Relaxed structures: InSbTe2

In InSbTe2, one Sb atom in 8 was replaced by Si or Pb. All runs used one cell of 32 atoms, in which the atoms and the lattice relaxed.

Si substituting for Sb in InSbTe2 (P4/mmm), 1 in 8, relaxed in r2SCAN:
32
Lattice="8.8684 0.0008 6.1894 0 8.8656 6.1905 0 -8.864 6.1883" pbc="T T T"
Te 0.082 0.084 3.068
Te 2.217 2.221 6.023
In 0.01 -4.446 6.175
Te 2.217 -2.218 6.164
In 0.017 0.013 6.151
In 4.418 0.013 6.151
In 0.009 4.422 6.152
Te 2.217 -6.651 6.309
Te 4.353 -8.781 9.256
Si 2.217 -6.653 9.251
Te 0.082 -4.51 9.259
Te 4.352 -4.51 9.259
Sb 2.217 -2.243 9.257
Sb 6.652 -2.214 9.259
Te 0.005 0.009 9.258
Te 4.429 0.009 9.258
Sb 2.217 2.219 9.255
Sb 6.679 2.215 9.258
Te 0.006 4.43 9.259
Te 4.428 4.43 9.259
Sb 2.217 6.673 9.259
In 4.425 -4.442 12.34
Te 6.65 -6.649 12.352
Te 2.217 -2.216 12.353
Te 6.653 -2.213 12.352
In 0.013 0.012 12.364
In 4.422 0.012 12.364
Te 6.652 2.215 12.354
In 4.424 4.42 12.366
Te 6.65 6.652 12.353
Sb 6.65 -2.213 15.449
Sb 6.624 2.216 15.447

Si substituting for Sb in InSbTe2 (P4/mmm), 1 in 8, relaxed in PBEsol:
32
Lattice="8.7653 -0.0002 6.1287 0 8.7632 6.1284 0 -8.7635 6.1289" pbc="T T T"
Te 0.091 0.09 3.039
Te 2.191 2.19 5.954
In 0.01 -4.392 6.114
Te 2.191 -2.191 6.103
In 0.01 0.01 6.091
In 4.372 0.01 6.091
In 0.01 4.371 6.091
Te 2.191 -6.572 6.254
Te 4.292 -8.674 9.168
Si 2.191 -6.573 9.169
Te 0.09 -4.473 9.167
Te 4.292 -4.473 9.167
Sb 2.191 -2.214 9.167
Sb 6.574 -2.192 9.168
Te 0.006 0.005 9.167
Te 4.377 0.005 9.167
Sb 2.191 2.191 9.165
Sb 6.596 2.191 9.167
Te 0.004 4.376 9.167
Te 4.378 4.376 9.167
Sb 2.191 6.595 9.167
Te 6.574 -6.573 12.232
In 4.373 -4.393 12.22
Te 2.191 -2.192 12.232
Te 6.574 -2.191 12.231
In 0.011 0.01 12.243
In 4.372 0.01 12.243
Te 6.574 2.19 12.232
In 4.373 4.371 12.243
Te 6.574 6.573 12.231
Sb 6.574 -2.192 15.296
Sb 6.552 2.19 15.296

Pb substituting for Sb in InSbTe2 (P4/mmm), 1 in 8, relaxed in r2SCAN:
{"group": "I4/mmm", "cell": {"a": 12.618, "c": 12.539}, "sites": [["In", "16n", 0, 0.2501, 0.2498], ["Pb", "2a", 0, 0, 0], ["Sb", "2b", 0, 0, 0.5], ["Sb", "4c", 0, 0.5, 0], ["Sb", "8h", 0.2498, 0.2498, 0.5], ["Te", "4d", 0, 0.5, 0.25], ["Te", "4e", 0, 0, 0.2545], ["Te", "8f", 0.25, 0.25, 0.25], ["Te", "8i", 0, 0.254, 0], ["Te", "8j", 0, 0.2502, 0.5]]}

Pb substituting for Sb in InSbTe2 (P4/mmm), 1 in 8, relaxed in PBEsol:
{"group": "I4/mmm", "cell": {"a": 12.47, "c": 12.406}, "sites": [["In", "16n", 0, 0.2498, 0.2499], ["Pb", "2a", 0, 0, 0], ["Sb", "2b", 0, 0, 0.5], ["Sb", "4c", 0, 0.5, 0], ["Sb", "8h", 0.2499, 0.2499, 0.5], ["Te", "4d", 0, 0.5, 0.25], ["Te", "4e", 0, 0, 0.2537], ["Te", "8f", 0.25, 0.25, 0.25], ["Te", "8i", 0, 0.2539, 0], ["Te", "8j", 0, 0.25, 0.5]]}
